Relaxed structures: BaInP

Hydrostatic pressure was applied to BaInP. The atoms and the lattice relaxed at each pressure.

BaInP (I41md), unstable to distortion according to a learned potential, relaxed in PBEsol (Quantum ESPRESSO):
{"group": "I4_1md", "cell": {"a": 4.81, "c": 15.025}, "sites": [["Ba", "4a", 0, 0, 0.2432], ["In", "4a", 0, 0, 0.6679], ["P", "4a", 0, 0, 0.8389]]}

BaInP (I41md), at 1.5 GPa, relaxed in PBEsol (Quantum ESPRESSO):
{"group": "I4_1md", "cell": {"a": 4.744, "c": 14.92}, "sites": [["Ba", "4a", 0, 0, 0.2439], ["In", "4a", 0, 0, 0.6676], ["P", "4a", 0, 0, 0.8385]]}

BaInP (I41md), at 3 GPa, relaxed in PBEsol (Quantum ESPRESSO):
{"group": "I4_1md", "cell": {"a": 4.688, "c": 14.806}, "sites": [["Ba", "4a", 0, 0, 0.2446], ["In", "4a", 0, 0, 0.6673], ["P", "4a", 0, 0, 0.8381]]}

BaInP (I41md), at 4.5 GPa, relaxed in PBEsol (Quantum ESPRESSO):
{"group": "I4_1md", "cell": {"a": 4.642, "c": 14.675}, "sites": [["Ba", "4a", 0, 0, 0.245], ["In", "4a", 0, 0, 0.667], ["P", "4a", 0, 0, 0.838]]}
